YAuAgMg (F-43m)

YAuAgMg was modelled from YAuAgIn (F-43m) by replacing In by Mg.

How was it computed?
The geometry is from r2SCAN (our DFT code, 500 eV cutoff) under symmetry constraints. Values from the hybrid HSE06 (our DFT code) follow a separate relaxation.

Computing times, on virtual CPUs of a shared AMD EPYC server
Method | k-points | One run
r2SCAN (our DFT code) | 10×10×10 | 31 s on 1 CPU
r2SCAN-L (VASP) | 10×10×10 | not given
revTPSS (VASP) | 10×10×10 | not given
HSE06 (our DFT code) | 8×8×8 | 43 s on 4 CPUs
One run is the wall time to compute the 4-atom cell from scratch, at fixed geometry with those k-points, plus any analysis of its bands, orbitals and charges, which differs between methods.

The plasma energy is the unscreened one, from the bands' slopes on the Fermi surface, which was sampled on a fine grid of its own, and not on the k-mesh. It is not the plasmon's energy, which is shifted by transitions between bands. Among metals that have been measured, Drude fits to optical data mostly come within 10% of such values for simple and noble metals. They are up to about 40% lower for transition metals and their compounds, and lower still for strongly correlated ones. Spin-orbit coupling can matter with Au: in tests on metals with 5d elements, it lowered the plasma energy by 5% typically and 17% at most. The resistivity is only the part that phonons cause in a perfect, ordered crystal, by the Boltzmann equation with harmonic phonons and no thermal expansion. ABINIT's is scaled to our DFT code's PBEsol plasma energy. In tests, half of 74 compounds measured 1.1 to 2 times r2SCAN's value, or 1.2 to 2.1 times PBEsol's, in part from their defects. A quarter measured more, carbides often several times as much, and a few about a third less than was computed. Spin-orbit coupling is left out, and can matter with Au: in tests with Ta, W, Re, Ir and Pt, leaving it out put the resistivity 4 to 36% low. HSE06 tends to make a metal's bands too wide and its moments too large, so a GGA is often nearer to measurement.

Where are the atoms?
Cubic, F-43m (No. 216), with a = 6.920 Å
Y 4a (0, 0, 0)
Ag 4c (1/4, 1/4, 1/4)
Mg 4b (0, 0, 1/2)
Au 4d (1/4, 1/4, 3/4)

What does the calculation predict?
Formation energy (eV/atom): r2SCAN gives −0.575, HSE06 gives −0.559
Volume per atom (Å³): r2SCAN gives 20.71, HSE06 gives 20.95
Resistivity from phonons at 300 K (mean over directions), in μΩ cm: r2SCAN gives 21.6
Drude plasma energy (mean over directions), in eV: r2SCAN gives 5.75

It has no band gap in r2SCAN. It has none in HSE06 either. In ABINIT, PBEsol gives a resistivity from phonons at 300 K (mean over directions) of 25.3 μΩ cm (while in our DFT code it gives 21.0 μΩ cm).

What is known of its stability?
At 0 K, r2SCAN finds no imaginary vibration in a supercell of 108 atoms.